Relaxed structures: MnCo2Sn

In MnCo2Sn, one Co atom in 16 was replaced by Fe, Ni or Rh. All runs used one cell of 32 atoms, in which the atoms and the lattice relaxed.

Fe substituting for Co in MnCo2Sn (Fm-3m), 1 in 16, spin-polarized, relaxed in PBEsol:
{"group": "F-43m", "cell": {"a": 11.796}, "sites": [["Co", "4b", 0, 0, 0.5], ["Co", "4c", 0.25, 0.25, 0.25], ["Co", "4d", 0.25, 0.25, 0.75], ["Co", "24f", 0, 0, 0.2502], ["Co", "24g", 0.0003, 0.25, 0.25], ["Fe", "4a", 0, 0, 0], ["Mn", "16e", 0.1244, 0.1244, 0.1244], ["Mn", "16e", 0.1249, 0.1249, 0.6249], ["Sn", "16e", 0.125, 0.125, 0.875], ["Sn", "16e", 0.1251, 0.1251, 0.3749]]}

Fe substituting for Co in MnCo2Sn (Fm-3m), 1 in 16, spin-polarized, relaxed in r2SCAN:
{"group": "F-43m", "cell": {"a": 11.949}, "sites": [["Co", "4b", 0, 0, 0.5], ["Co", "4c", 0.25, 0.25, 0.25], ["Co", "4d", 0.25, 0.25, 0.75], ["Co", "24f", 0, 0, 0.2459], ["Co", "24g", 0.0006, 0.25, 0.25], ["Fe", "4a", 0, 0, 0], ["Mn", "16e", 0.1241, 0.1241, 0.6241], ["Mn", "16e", 0.128, 0.128, 0.128], ["Sn", "16e", 0.1244, 0.1244, 0.3756], ["Sn", "16e", 0.1278, 0.1278, 0.8722]]}

Ni substituting for Co in MnCo2Sn (Fm-3m), 1 in 16, spin-polarized, relaxed in PBEsol:
{"group": "F-43m", "cell": {"a": 11.819}, "sites": [["Co", "4b", 0, 0, 0.5], ["Co", "4c", 0.25, 0.25, 0.25], ["Co", "4d", 0.25, 0.25, 0.75], ["Co", "24f", 0, 0, 0.2495], ["Co", "24g", 0.0001, 0.25, 0.25], ["Mn", "16e", 0.125, 0.125, 0.625], ["Mn", "16e", 0.1262, 0.1262, 0.1262], ["Ni", "4a", 0, 0, 0], ["Sn", "16e", 0.1248, 0.1248, 0.3752], ["Sn", "16e", 0.1255, 0.1255, 0.8745]]}

Ni substituting for Co in MnCo2Sn (Fm-3m), 1 in 16, spin-polarized, relaxed in r2SCAN:
{"group": "F-43m", "cell": {"a": 11.916}, "sites": [["Co", "4b", 0, 0, 0.5], ["Co", "4c", 0.25, 0.25, 0.25], ["Co", "4d", 0.25, 0.25, 0.75], ["Co", "24f", 0, 0, 0.2492], ["Co", "24g", 0, 0.25, 0.25], ["Mn", "16e", 0.125, 0.125, 0.625], ["Mn", "16e", 0.1265, 0.1265, 0.1265], ["Ni", "4a", 0, 0, 0], ["Sn", "16e", 0.1247, 0.1247, 0.3753], ["Sn", "16e", 0.1256, 0.1256, 0.8744]]}

Rh substituting for Co in MnCo2Sn (Fm-3m), 1 in 16, spin-polarized, relaxed in PBEsol:
{"group": "F-43m", "cell": {"a": 11.847}, "sites": [["Co", "4b", 0, 0, 0.5], ["Co", "4c", 0.25, 0.25, 0.25], ["Co", "4d", 0.25, 0.25, 0.75], ["Co", "24f", 0, 0, 0.2496], ["Co", "24g", 0.0007, 0.25, 0.25], ["Mn", "16e", 0.1246, 0.1246, 0.6246], ["Mn", "16e", 0.1275, 0.1275, 0.1275], ["Rh", "4a", 0, 0, 0], ["Sn", "16e", 0.1245, 0.1245, 0.3755], ["Sn", "16e", 0.1273, 0.1273, 0.8727]]}

Rh substituting for Co in MnCo2Sn (Fm-3m), 1 in 16, spin-polarized, relaxed in r2SCAN:
{"group": "F-43m", "cell": {"a": 11.952}, "sites": [["Co", "4b", 0, 0, 0.5], ["Co", "4c", 0.25, 0.25, 0.25], ["Co", "4d", 0.25, 0.25, 0.75], ["Co", "24f", 0, 0, 0.2497], ["Co", "24g", 0.0005, 0.25, 0.25], ["Mn", "16e", 0.1245, 0.1245, 0.6245], ["Mn", "16e", 0.1278, 0.1278, 0.1278], ["Rh", "4a", 0, 0, 0], ["Sn", "16e", 0.1245, 0.1245, 0.3755], ["Sn", "16e", 0.1271, 0.1271, 0.8729]]}
